NbV3Ni4 (I4mm)

NbV3Ni4 was derived from TaNi (P4/nmm) by replacing Ta by Nb, then replacing 75% of the Nb by V in an ordered pattern.

Structure relaxed by r2SCAN in our DFT code. Relaxed separately: the hybrid HSE06 (our DFT code) and PBEsol (our DFT code).

Computing times, on virtual CPUs of a shared AMD EPYC server
Method | k-points | One run
r2SCAN (our DFT code) | 8×8×8 | 66 s on 1 CPU
PBEsol (our DFT code) | 8×8×8 | 43 s on 1 CPU
HSE06 (our DFT code) | 7×7×7 | 58 s on 6 CPUs
RPA@r2SCAN (VASP) | n/a | not given
One run is the wall time to compute the 8-atom cell from scratch, at fixed geometry with those k-points, plus any analysis of its bands, orbitals and charges, which differs between methods. The RPA's time for a cell covers about twenty starts of its program, on the primitive cell and several k-meshes, which count as one run.

The properties listed below are for a state with no moment on Ni. HSE06 tends to make a metal's bands too wide and its moments too large, so a GGA is often nearer to measurement. The density of states is a broadened average over interpolated bands, and can be 20% or more from the value at the Fermi level itself.

data_NbV3Ni4
_symmetry_space_group_name_H-M 'I4mm'
_symmetry_Int_Tables_number 107
_cell_length_a 4.248
_cell_length_b 4.248
_cell_length_c 11.057
_cell_angle_alpha 90
_cell_angle_beta 90
_cell_angle_gamma 90
loop_
_atom_site_label
_atom_site_fract_x
_atom_site_fract_y
_atom_site_fract_z
Ni1 0 0.5 0.0586
Ni2 0 0 0.4328
Ni3 0 0 0.9384
V1 0 0.5 0.3276
Nb1 0 0 0.6765
V2 0 0 0.1799

Property | r2SCAN | HSE06 | PBEsol
Formation energy (eV/atom) | −0.131 | −0.098 | −0.148
Volume per atom (Å³) | 12.47 | 12.33 | 12.29
Bulk modulus (GPa) | n/a | n/a | 218
Density of states within 0.4 eV of E_F (states/eV per atom) | 0.84 | 0.55 | 0.91
Shear modulus (GPa) | n/a | n/a | 54
Debye temperature from elasticity (K) | n/a | n/a | 376

It has no band gap in r2SCAN, and the states at the Fermi level are mainly V d and Ni d. It has none in HSE06 either.

At 0 K, r2SCAN finds no imaginary vibration at the zone centre. Its r2SCAN energy of mixing from NbNi and VNi in the P4/nmm structure is +26 meV/atom. The RPA's numerical error is about 5 meV per atom in a crystal with a clear gap and 15 in one without, or at times three times that, so it doesn't resolve smaller differences. Its formation energies count from magnetic elements whose own energies can be 0.1 to 0.2 eV per atom off. In RPA@r2SCAN (VASP), at the r2SCAN geometry, this crystal's formation energy from the elements is −0.135 eV/atom, and its energy of mixing from NbNi and VNi in the P4/nmm structure is 26.2 meV/atom.